Relaxed structures: GeSiO4

A uniaxial stress strained GeSiO4 along [001]. Positive strain is tensile. Indices refer to the conventional cell of the ordered crystal (C2). The atoms and the rest of the lattice relaxed, so that the only stress is the imposed one.

GeSiO4 (C2), +1.5% uniaxial strain along [001], relaxed in r2SCAN (VASP):
{"group": "C2", "cell": {"a": 12.556, "b": 5.054, "c": 8.643, "beta": 133.08}, "sites": [["Ge", "4c", 0.1675, 0.7117, 0.9856], ["O", "4c", 0.0151, 0.6856, 0.2453], ["O", "4c", 0.1873, 0.8562, 0.1861], ["O", "4c", 0.209, 0.0628, 0.4819], ["O", "4c", 0.2393, 0.3927, 0.0619], ["Si", "4c", 0.1759, 0.791, 0.358]]}

GeSiO4 (C2), +1.5% uniaxial strain along [001], relaxed in PBEsol (VASP):
{"group": "C2", "cell": {"a": 12.556, "b": 5.026, "c": 8.778, "beta": 133.81}, "sites": [["Ge", "4c", 0.1702, 0.2782, 0.3472], ["O", "4c", 0.0161, 0.3423, 0.8062], ["O", "4c", 0.1985, 0.1294, 0.1983], ["O", "4c", 0.2035, 0.95, 0.9253], ["O", "4c", 0.2365, 0.0821, 0.5616], ["Si", "4c", 0.1788, 0.2179, 0.0009]]}

GeSiO4 (C2), +3% uniaxial strain along [001], relaxed in r2SCAN (VASP):
{"group": "C2", "cell": {"a": 12.579, "b": 5.027, "c": 8.77, "beta": 133.8}, "sites": [["Ge", "4c", 0.1697, 0.2824, 0.3473], ["O", "4c", 0.0166, 0.3314, 0.8038], ["O", "4c", 0.198, 0.1368, 0.1981], ["O", "4c", 0.205, 0.9433, 0.9308], ["O", "4c", 0.245, 0.0925, 0.5682], ["Si", "4c", 0.1789, 0.2136, 0.0004]]}

GeSiO4 (C2), +3% uniaxial strain along [001], relaxed in PBEsol (VASP):
{"group": "C2", "cell": {"a": 12.508, "b": 5.0, "c": 8.908, "beta": 134.24}, "sites": [["Ge", "4c", 0.172, 0.2705, 0.3454], ["O", "4c", 0.0154, 0.3554, 0.8172], ["O", "4c", 0.2017, 0.9607, 0.9221], ["O", "4c", 0.2047, 0.1274, 0.2019], ["O", "4c", 0.22, 0.0604, 0.5407], ["Si", "4c", 0.1803, 0.2256, 0.0045]]}

GeSiO4 (C2), +4.5% uniaxial strain along [001], relaxed in r2SCAN (VASP):
{"group": "C2", "cell": {"a": 12.427, "b": 5.004, "c": 8.844, "beta": 134.29}, "sites": [["Ge", "4c", 0.1724, 0.7754, 0.3461], ["O", "4c", 0.0169, 0.8508, 0.8194], ["O", "4c", 0.2003, 0.453, 0.9235], ["O", "4c", 0.2072, 0.6292, 0.2054], ["O", "4c", 0.2253, 0.571, 0.5475], ["Si", "4c", 0.1817, 0.7205, 0.0059]]}

GeSiO4 (C2), +4.5% uniaxial strain along [001], relaxed in PBEsol (VASP):
{"group": "C2", "cell": {"a": 12.518, "b": 5.023, "c": 8.763, "beta": 133.79}, "sites": [["Ge", "4c", 0.1702, 0.7772, 0.3471], ["O", "4c", 0.0163, 0.8461, 0.8069], ["O", "4c", 0.1983, 0.6275, 0.1979], ["O", "4c", 0.2028, 0.4517, 0.9236], ["O", "4c", 0.2335, 0.5783, 0.5589], ["Si", "4c", 0.1789, 0.7191, 0.001]]}

GeSiO4 (C2), +4.5% uniaxial strain along [001], other dimensions held, relaxed in r2SCAN (VASP):
{"group": "C2", "cell": {"a": 12.711, "b": 5.066, "c": 8.899, "beta": 133.55}, "sites": [["Ge", "4c", 0.1706, 0.7153, 0.9936], ["O", "4c", 0.013, 0.6991, 0.229], ["O", "4c", 0.2007, 0.8459, 0.2009], ["O", "4c", 0.2141, 0.0574, 0.4819], ["O", "4c", 0.2374, 0.3933, 0.0536], ["Si", "4c", 0.1781, 0.789, 0.3568]]}

GeSiO4 (C2), +4.5% uniaxial strain along [001], other dimensions held, relaxed in PBEsol (VASP):
{"group": "C2", "cell": {"a": 12.862, "b": 5.046, "c": 9.037, "beta": 134.6}, "sites": [["Ge", "4c", 0.1726, 0.7208, 0.9989], ["O", "4c", 0.0139, 0.6821, 0.2174], ["O", "4c", 0.2083, 0.8528, 0.2093], ["O", "4c", 0.2095, 0.054, 0.4786], ["O", "4c", 0.2493, 0.9051, 0.9319], ["Si", "4c", 0.1799, 0.7852, 0.3555]]}
